Relaxed structures: Sc3Ti5N8

In Sc3Ti5N8, every N atom was replaced by C, O or P. Each began in the structure of Sc3Ti5N8, and the atoms and the lattice relaxed within its symmetry.

Sc3Ti5N8 (R-3m), relaxed in SOGGA (VASP):
{"group": "R-3m", "cell": {"a": 6.054, "c": 14.887}, "sites": [["N", "6c", 0, 0, 0.2548], ["N", "18h", 0.006, 0.503, 0.253], ["Sc", "9d", 0, 0.5, 0.5], ["Ti", "3a", 0, 0, 0], ["Ti", "3b", 0, 0, 0.5], ["Ti", "9e", 0, 0.5, 0]]}

Sc3Ti5C8 (R-3m), relaxed in PBEsol (GPAW):
{"group": "R-3m", "cell": {"a": 6.227, "c": 15.354}, "sites": [["C", "6c", 0, 0, 0.2567], ["C", "18h", 0.0076, 0.5038, 0.2538], ["Sc", "9d", 0, 0.5, 0.5], ["Ti", "3a", 0, 0, 0], ["Ti", "3b", 0, 0, 0.5], ["Ti", "9e", 0, 0.5, 0]]}

Sc3Ti5C8 (R-3m), relaxed in SOGGA (VASP):
{"group": "R-3m", "cell": {"a": 6.211, "c": 15.323}, "sites": [["C", "6c", 0, 0, 0.2569], ["C", "18h", 0.008, 0.504, 0.254], ["Sc", "9d", 0, 0.5, 0.5], ["Ti", "3a", 0, 0, 0], ["Ti", "3b", 0, 0, 0.5], ["Ti", "9e", 0, 0.5, 0]]}

Sc3Ti5P8 (R-3m), relaxed in PBEsol (GPAW):
{"group": "R-3m", "cell": {"a": 7.122, "c": 17.547}, "sites": [["P", "6c", 0, 0, 0.2546], ["P", "18h", 0.0061, 0.503, 0.253], ["Sc", "9d", 0, 0.5, 0.5], ["Ti", "3a", 0, 0, 0], ["Ti", "3b", 0, 0, 0.5], ["Ti", "9e", 0, 0.5, 0]]}

Sc3Ti5P8 (R-3m), relaxed in SOGGA (VASP):
{"group": "R-3m", "cell": {"a": 7.092, "c": 17.48}, "sites": [["P", "6c", 0, 0, 0.2548], ["P", "18h", 0.0064, 0.5032, 0.2532], ["Sc", "9d", 0, 0.5, 0.5], ["Ti", "3a", 0, 0, 0], ["Ti", "3b", 0, 0, 0.5], ["Ti", "9e", 0, 0.5, 0]]}

Sc3Ti5C8 (R-3m), held on the lattice of Sc3Ti5N8, relaxed in r2SCAN (VASP):
{"group": "R-3m", "cell": {"a": 6.116, "c": 15.039}, "sites": [["C", "6c", 0, 0, 0.2566], ["C", "18h", 0.0076, 0.5038, 0.2538], ["Sc", "9d", 0, 0.5, 0.5], ["Ti", "3a", 0, 0, 0], ["Ti", "3b", 0, 0, 0.5], ["Ti", "9e", 0, 0.5, 0]]}

Sc3Ti5C8 (R-3m), held on the lattice of Sc3Ti5N8, relaxed in PBEsol (GPAW):
{"group": "R-3m", "cell": {"a": 6.065, "c": 14.912}, "sites": [["C", "6c", 0, 0, 0.2562], ["C", "18h", 0.0071, 0.5036, 0.2536], ["Sc", "9d", 0, 0.5, 0.5], ["Ti", "3a", 0, 0, 0], ["Ti", "3b", 0, 0, 0.5], ["Ti", "9e", 0, 0.5, 0]]}

Sc3Ti5C8 (R-3m), held on the lattice of Sc3Ti5N8, relaxed in SOGGA (VASP):
{"group": "R-3m", "cell": {"a": 6.053, "c": 14.887}, "sites": [["C", "6c", 0, 0, 0.2565], ["C", "18h", 0.0075, 0.5037, 0.2537], ["Sc", "9d", 0, 0.5, 0.5], ["Ti", "3a", 0, 0, 0], ["Ti", "3b", 0, 0, 0.5], ["Ti", "9e", 0, 0.5, 0]]}
